Magnetic moments of SrLa2FeO5 (I4/mcm)

The starting structure is that of BaNd2ZnO5 (I4/mcm), with Zn replaced by Fe, Ba replaced by Sr, and Nd replaced by La.

VASP relaxed the atoms and the lattice in PBE+U, with PBE PAW potentials (O, Fe_pv, Sr_sv, La), a 520 eV cutoff, Gaussian smearing of 0.05 eV, U = 5.3 eV on Fe d and 5×5×5 k-points along the computed cell's own vectors. r2SCAN was run once at that geometry, with no U, from the same starting spins. The spins are collinear and spin–orbit coupling is left out, so no moment has an orbital part. An atom's moment is the part within a sphere round it, so the atoms' moments needn't add up to the cell's. In a test, such moments on V to Ni lay typically 0.2 to 0.4 μB from measured ordered moments. In a test, a search of spin orders like the one below ended with antiparallel spins for three in four known antiferromagnets, and with parallel ones for seven in eight ferromagnets.

Computing times, on virtual CPUs of a shared Intel Xeon server
Method | k-points | Work | Runs | Total CPU time
PBE+U (VASP) | 5×5×5 | 1 cell of 18 atoms, relaxed | 3 | 1.9 h
r2SCAN (VASP) | 5×5×5 | 1 cell of 18 atoms, fixed geometry | 1 | 3 h
A total includes any relaxation, mostly from another method's geometry, and further runs for band edges, spin states, other properties or references, whose cells and meshes can differ.

A machine-learned potential finds that the relaxed structure, once disturbed, distorts and gains about 16 meV per atom or more. The PBE+U formation energy is against the pure elements, each relaxed by the same method but with no U on Fe. It includes the fitted corrections of Wang et al. (2021) that the Materials Project uses: −0.687 eV for each O and −2.256 eV for each Fe. In a test on known compounds, such values lay typically 0.05 eV per atom from measured enthalpies, and over 0.18 in one case of ten. It doesn't show whether the crystal is stable against other compounds.

The crystal is tetragonal (I4/mcm). Its 18-atom cell in extended XYZ format, in Å:
18
Lattice="-3.4375 3.4375 5.8766 3.4375 -3.4375 5.8766 3.4375 3.4375 -5.8766" pbc="T T T"
O 1.013 4.451 1.559
O 1.013 4.451 -1.559
O 2.424 -1.013 4.318
O 1.013 2.424 4.318
O 2.424 1.013 -1.559
O 2.424 1.013 1.559
O 1.013 2.424 7.435
O 2.424 -1.013 7.435
O 0 0 5.877
O 0 0 0
Fe 0 3.437 2.938
Fe 3.437 0 2.938
Sr 0 0 2.938
Sr 0 0 8.815
La 1.196 2.241 0
La 4.634 1.196 0
La -1.196 2.241 5.877
La 2.241 1.196 5.877

Spin moments in μB, in the same order of atoms:
PBE+U: 0.05 0.05 0.05 0.05 0.05 0.05 0.05 0.05 0.01 0.01 3.66 3.66 0.00 0.00 0.01 0.01 0.01 0.01
r2SCAN: 0.09 0.09 0.09 0.09 0.09 0.09 0.09 0.09 0.01 0.01 3.50 3.50 −0.01 −0.01 0.00 0.00 0.00 0.00

Net spin moment of the 18-atom cell: PBE+U gives 8.00 μB, r2SCAN gives 8.00 μB
Formation energy: PBE+U gives −3.083 eV/atom
Volume: PBE+U gives 15.43 Å³ per atom

In PBE+U the state given has parallel spins, and a gap at the computed k-points. Its spins started with sizes of 5 μB on Fe. The crystal was first relaxed from a start with parallel spins, and one other pattern of signs was then tried at that geometry. The first state is the one given. The other had antiparallel spins that cancel, and lay within 1 meV per atom of Fe of it, above or below. So small a difference leaves the true order open. The relaxation kept the symmetry of the atoms and their starting spins. Any distortions of under 0.02 Å were then averaged out.